Computed properties of ZrV2B6 (R-3m)

ZrV2B6 was built from ZrB2 (P6/mmm) by replacing 66.7% of the Zr by V in an ordered pattern.

Quantum ESPRESSO relaxed the cell in PBEsol, with GBRV 1.5 ultrasoft PBEsol pseudopotentials, cutoffs of 40 Ry for the orbitals and 320 Ry for the density, and Gaussian smearing of 0.1 eV. A copy was also relaxed with the machine-learned potential PET-OMAD-S.

Computing times, on virtual CPUs of a shared server
Method | k-points | One run
PBEsol (Quantum ESPRESSO) | 7×7×7 | 78 s on 1 CPU
r2SCAN (VASP) | 7×7×7 | not given
PET-OMAD-S | n/a | under 1 s on 1 CPU
One run is the wall time to compute the 9-atom cell from scratch, at fixed geometry with those k-points, plus any analysis of its bands, orbitals and charges, which differs between methods.

The thermal expansion is from quasi-harmonic theory to first order, for the perfect crystal. Against 85 measured crystals, PBEsol's mean coefficient was typically 8% off in insulators and 12% in metals, mostly too low, and one time in ten a quarter off or more. The phonons were computed in supercells, with k-meshes of their own and a smearing of 0.3 eV. The learned potential's expansion is only a rough guide: typically 10% off PBEsol's, and at times a third or more. A metal's electrons add a small part, which the learned potential leaves out. The heat capacity is that of harmonic phonons and any free electrons at the static lattice, with the work of expansion. Against 97 measured crystals, PBEsol's heat capacity was typically 1.5% off, and one time in ten 5% or more.

Trigonal, R-3m (No. 166, hexagonal axes), with a = 5.269 Å, c = 9.604 Å
B 18f (0, 0.3288, 0)
V 6c (0, 0, 0.170)
Zr 3b (0, 0, 1/2)

At 0 K, PBEsol finds no imaginary vibration at the zone centre. Its PBEsol energy of mixing from ZrB2 and VB2 in the P6/mmm structure is +98 meV/atom.

Property | PBEsol | PET-OMAD-S
Formation energy (eV/atom) | −0.795 | n/a
Volume per atom (Å³) | 8.55 | 8.54
Mean linear thermal expansion coefficient at 300 K (10⁻⁶/K) | 5.77 | 5.83
Heat capacity at constant pressure at 300 K (J/(K·mol of atoms)) | 15.9 | 15.7

It has no band gap in PBEsol, and the states at the Fermi level are mainly V d.